Relaxed structures: Y5Pt2Ag

In Y5Pt2Ag, one Pt atom in 8 was replaced by Al, Co or Ir. All runs used one cell of 32 atoms, in which the atoms and the lattice relaxed.

Y5Pt2Ag (Fmmm), relaxed in PBEsol:
{"group": "Fmmm", "cell": {"a": 10.933, "b": 10.951, "c": 13.058}, "sites": [["Ag", "8f", 0.25, 0.25, 0.25], ["Pt", "8g", 0.1351, 0, 0], ["Pt", "8h", 0, 0.135, 0.5], ["Y", "8e", 0.25, 0.25, 0], ["Y", "16m", 0, 0.1614, 0.1391], ["Y", "16n", 0.1614, 0, 0.3608]]}

Y5Pt2Ag (Fmmm), relaxed in r2SCAN:
{"group": "Fmmm", "cell": {"a": 11.034, "b": 11.048, "c": 13.336}, "sites": [["Ag", "8f", 0.25, 0.25, 0.25], ["Pt", "8g", 0.1367, 0, 0], ["Pt", "8h", 0, 0.1366, 0.5], ["Y", "8e", 0.25, 0.25, 0], ["Y", "16m", 0, 0.1609, 0.1382], ["Y", "16n", 0.161, 0, 0.3618]]}

Y5Pt2Ag (Fmmm), relaxed in HSE06:
{"group": "Fmmm", "cell": {"a": 11.097, "b": 11.104, "c": 13.338}, "sites": [["Ag", "8f", 0.25, 0.25, 0.25], ["Pt", "8g", 0.1364, 0, 0], ["Pt", "8h", 0, 0.1363, 0.5], ["Y", "8e", 0.25, 0.25, 0], ["Y", "16m", 0, 0.1603, 0.1369], ["Y", "16n", 0.1604, 0, 0.3631]]}

Al substituting for Pt in Y5Pt2Ag (Fmmm), 1 in 8, relaxed in PBEsol:
{"group": "Cmm2", "cell": {"a": 11.013, "b": 12.967, "c": 11.02}, "sites": [["Ag", "4c", 0.25, 0.25, 0.0006], ["Ag", "4c", 0.25, 0.25, 0.4977], ["Al", "2b", 0, 0.5, 0.8819], ["Pt", "2a", 0, 0, 0.112], ["Pt", "2a", 0, 0, 0.3823], ["Pt", "2b", 0, 0.5, 0.6285], ["Pt", "4d", 0.1313, 0, 0.7491], ["Pt", "4d", 0.136, 0.5, 0.2531], ["Y", "4d", 0.247, 0, 0.9983], ["Y", "4d", 0.248, 0, 0.4986], ["Y", "4e", 0, 0.1389, 0.5867], ["Y", "4e", 0, 0.1443, 0.9097], ["Y", "4e", 0, 0.3598, 0.1002], ["Y", "4e", 0, 0.3628, 0.4168], ["Y", "8f", 0.1606, 0.1394, 0.2498], ["Y", "8f", 0.1675, 0.3599, 0.7436]]}

Al substituting for Pt in Y5Pt2Ag (Fmmm), 1 in 8, relaxed in r2SCAN:
{"group": "Cmm2", "cell": {"a": 11.116, "b": 13.269, "c": 11.102}, "sites": [["Ag", "4c", 0.25, 0.25, 0.0009], ["Ag", "4c", 0.25, 0.25, 0.498], ["Al", "2b", 0, 0.5, 0.8815], ["Pt", "2a", 0, 0, 0.1102], ["Pt", "2a", 0, 0, 0.3842], ["Pt", "2b", 0, 0.5, 0.6278], ["Pt", "4d", 0.1327, 0, 0.7487], ["Pt", "4d", 0.1378, 0.5, 0.2532], ["Y", "4d", 0.2473, 0, 0.9977], ["Y", "4d", 0.2482, 0, 0.4991], ["Y", "4e", 0, 0.138, 0.5869], ["Y", "4e", 0, 0.1431, 0.9097], ["Y", "4e", 0, 0.3616, 0.0997], ["Y", "4e", 0, 0.3641, 0.4166], ["Y", "8f", 0.1605, 0.1383, 0.2498], ["Y", "8f", 0.1672, 0.3606, 0.7441]]}

Al substituting for Pt in Y5Pt2Ag (Fmmm), 1 in 8, relaxed in HSE06:
{"group": "Cmm2", "cell": {"a": 11.179, "b": 13.263, "c": 11.183}, "sites": [["Ag", "4c", 0.25, 0.25, 0.0003], ["Ag", "4c", 0.25, 0.25, 0.4977], ["Al", "2b", 0, 0.5, 0.8821], ["Pt", "2a", 0, 0, 0.1102], ["Pt", "2a", 0, 0, 0.3835], ["Pt", "2b", 0, 0.5, 0.6289], ["Pt", "4d", 0.1325, 0, 0.7486], ["Pt", "4d", 0.1377, 0.5, 0.2544], ["Y", "4d", 0.2473, 0, 0.997], ["Y", "4d", 0.2473, 0, 0.4987], ["Y", "4e", 0, 0.1365, 0.5879], ["Y", "4e", 0, 0.1414, 0.9098], ["Y", "4e", 0, 0.3639, 0.1011], ["Y", "4e", 0, 0.3659, 0.4176], ["Y", "8f", 0.1607, 0.1365, 0.2489], ["Y", "8f", 0.1669, 0.3623, 0.7433]]}

Co substituting for Pt in Y5Pt2Ag (Fmmm), 1 in 8, relaxed in PBEsol:
{"group": "Cmm2", "cell": {"a": 10.946, "b": 13.067, "c": 10.846}, "sites": [["Ag", "4c", 0.25, 0.25, 0.001], ["Ag", "4c", 0.25, 0.25, 0.5001], ["Co", "2b", 0, 0.5, 0.8831], ["Pt", "2a", 0, 0, 0.1153], ["Pt", "2a", 0, 0, 0.3864], ["Pt", "2b", 0, 0.5, 0.6178], ["Pt", "4d", 0.1348, 0, 0.7497], ["Pt", "4d", 0.1348, 0.5, 0.2491], ["Y", "4d", 0.2482, 0.5, 0.9986], ["Y", "4d", 0.2493, 0.5, 0.5021], ["Y", "4e", 0, 0.1387, 0.9123], ["Y", "4e", 0, 0.1404, 0.5882], ["Y", "4e", 0, 0.3616, 0.4093], ["Y", "4e", 0, 0.3641, 0.0783], ["Y", "8f", 0.158, 0.3619, 0.7554], ["Y", "8f", 0.1618, 0.139, 0.2497]]}

Co substituting for Pt in Y5Pt2Ag (Fmmm), 1 in 8, relaxed in r2SCAN:
{"group": "Cmm2", "cell": {"a": 11.048, "b": 13.343, "c": 10.94}, "sites": [["Ag", "4c", 0.25, 0.25, 0.0012], ["Ag", "4c", 0.25, 0.25, 0.5], ["Co", "2b", 0, 0.5, 0.8859], ["Pt", "2a", 0, 0, 0.1132], ["Pt", "2a", 0, 0, 0.3879], ["Pt", "2b", 0, 0.5, 0.617], ["Pt", "4d", 0.1362, 0, 0.7495], ["Pt", "4d", 0.1367, 0.5, 0.2496], ["Y", "4d", 0.2484, 0.5, 0.9985], ["Y", "4d", 0.2492, 0.5, 0.5022], ["Y", "4e", 0, 0.1383, 0.9111], ["Y", "4e", 0, 0.1397, 0.5884], ["Y", "4e", 0, 0.3626, 0.4086], ["Y", "4e", 0, 0.3649, 0.0792], ["Y", "8f", 0.1576, 0.3626, 0.7551], ["Y", "8f", 0.1611, 0.1381, 0.2498]]}

Co substituting for Pt in Y5Pt2Ag (Fmmm), 1 in 8, relaxed in HSE06:
{"group": "Cmm2", "cell": {"a": 11.121, "b": 13.363, "c": 10.965}, "sites": [["Ag", "4c", 0.25, 0.25, 0.0018], ["Ag", "4c", 0.25, 0.25, 0.5007], ["Co", "2b", 0, 0.5, 0.8868], ["Pt", "2a", 0, 0, 0.1127], ["Pt", "2a", 0, 0, 0.3883], ["Pt", "2b", 0, 0.5, 0.6167], ["Pt", "4d", 0.1359, 0, 0.7494], ["Pt", "4d", 0.1364, 0.5, 0.2492], ["Y", "4d", 0.249, 0.5, 0.5026], ["Y", "4d", 0.2495, 0.5, 0.9992], ["Y", "4e", 0, 0.1374, 0.9096], ["Y", "4e", 0, 0.1392, 0.5884], ["Y", "4e", 0, 0.3638, 0.4065], ["Y", "4e", 0, 0.3663, 0.078], ["Y", "8f", 0.1561, 0.364, 0.756], ["Y", "8f", 0.1605, 0.1366, 0.2501]]}

Ir substituting for Pt in Y5Pt2Ag (Fmmm), 1 in 8, relaxed in PBEsol:
{"group": "Cmm2", "cell": {"a": 10.929, "b": 13.087, "c": 10.911}, "sites": [["Ag", "4c", 0.25, 0.25, 0.0006], ["Ag", "4c", 0.25, 0.25, 0.4999], ["Ir", "2b", 0, 0.5, 0.8862], ["Pt", "2a", 0, 0, 0.1152], ["Pt", "2a", 0, 0, 0.3854], ["Pt", "2b", 0, 0.5, 0.6132], ["Pt", "4d", 0.135, 0.5, 0.2506], ["Pt", "4d", 0.1354, 0, 0.7496], ["Y", "4d", 0.2476, 0.5, 0.9996], ["Y", "4d", 0.2494, 0.5, 0.5004], ["Y", "4e", 0, 0.138, 0.9119], ["Y", "4e", 0, 0.1392, 0.5885], ["Y", "4e", 0, 0.3606, 0.4104], ["Y", "4e", 0, 0.3615, 0.0843], ["Y", "8f", 0.1597, 0.3613, 0.7527], ["Y", "8f", 0.1616, 0.139, 0.2495]]}

Ir substituting for Pt in Y5Pt2Ag (Fmmm), 1 in 8, relaxed in r2SCAN:
{"group": "Cmm2", "cell": {"a": 11.026, "b": 13.365, "c": 11.006}, "sites": [["Ag", "4c", 0.25, 0.25, 0.0007], ["Ag", "4c", 0.25, 0.25, 0.4999], ["Ir", "2b", 0, 0.5, 0.8881], ["Pt", "2a", 0, 0, 0.1135], ["Pt", "2a", 0, 0, 0.3871], ["Pt", "2b", 0, 0.5, 0.612], ["Pt", "4d", 0.1368, 0.5, 0.2507], ["Pt", "4d", 0.1371, 0, 0.7494], ["Y", "4d", 0.2475, 0.5, 0.9997], ["Y", "4d", 0.2494, 0.5, 0.5004], ["Y", "4e", 0, 0.1372, 0.9111], ["Y", "4e", 0, 0.1384, 0.5889], ["Y", "4e", 0, 0.3615, 0.4097], ["Y", "4e", 0, 0.3623, 0.0848], ["Y", "8f", 0.159, 0.3621, 0.7527], ["Y", "8f", 0.161, 0.1381, 0.2496]]}

Ir substituting for Pt in Y5Pt2Ag (Fmmm), 1 in 8, relaxed in HSE06:
{"group": "Cmm2", "cell": {"a": 11.081, "b": 13.388, "c": 11.045}, "sites": [["Ag", "4c", 0.25, 0.25, 0.001], ["Ag", "4c", 0.25, 0.25, 0.5002], ["Ir", "2b", 0, 0.5, 0.8883], ["Pt", "2a", 0, 0, 0.1134], ["Pt", "2a", 0, 0, 0.387], ["Pt", "2b", 0, 0.5, 0.6123], ["Pt", "4d", 0.1362, 0.5, 0.2509], ["Pt", "4d", 0.1374, 0, 0.7492], ["Y", "4d", 0.2469, 0.5, 0.9998], ["Y", "4d", 0.2488, 0.5, 0.5004], ["Y", "4e", 0, 0.1357, 0.9102], ["Y", "4e", 0, 0.1372, 0.5893], ["Y", "4e", 0, 0.3623, 0.4085], ["Y", "4e", 0, 0.3631, 0.085], ["Y", "8f", 0.158, 0.363, 0.7531], ["Y", "8f", 0.1603, 0.1368, 0.2495]]}
